Relaxed structures: SrRhNiBiSb

In SrRhNiBiSb, every Rh atom was replaced by Pd, Ir or Au. Each began in the structure of SrRhNiBiSb, and the atoms and the lattice relaxed within its symmetry.

SrPdNiBiSb (P4/nmm), relaxed in PBEsol (VASP):
{"group": "P4/nmm", "origin": 2, "cell": {"a": 4.648, "c": 10.302}, "sites": [["Bi", "2b", 0.25, 0.75, 0.5], ["Ni", "2c", 0.25, 0.25, 0.6274], ["Pd", "2a", 0.25, 0.75, 0], ["Sb", "2c", 0.25, 0.25, 0.8667], ["Sr", "2c", 0.25, 0.25, 0.2372]]}

SrIrNiBiSb (P4/nmm), relaxed in PBEsol (VASP):
{"group": "P4/nmm", "origin": 2, "cell": {"a": 4.49, "c": 10.681}, "sites": [["Bi", "2b", 0.25, 0.75, 0.5], ["Ir", "2a", 0.25, 0.75, 0], ["Ni", "2c", 0.25, 0.25, 0.6343], ["Sb", "2c", 0.25, 0.25, 0.8642], ["Sr", "2c", 0.25, 0.25, 0.2407]]}

SrAuNiBiSb (P4/nmm), relaxed in PBEsol (VASP):
{"group": "P4/nmm", "origin": 2, "cell": {"a": 4.699, "c": 10.491}, "sites": [["Au", "2a", 0.25, 0.75, 0], ["Bi", "2b", 0.25, 0.75, 0.5], ["Ni", "2c", 0.25, 0.25, 0.6199], ["Sb", "2c", 0.25, 0.25, 0.8524], ["Sr", "2c", 0.25, 0.25, 0.2413]]}
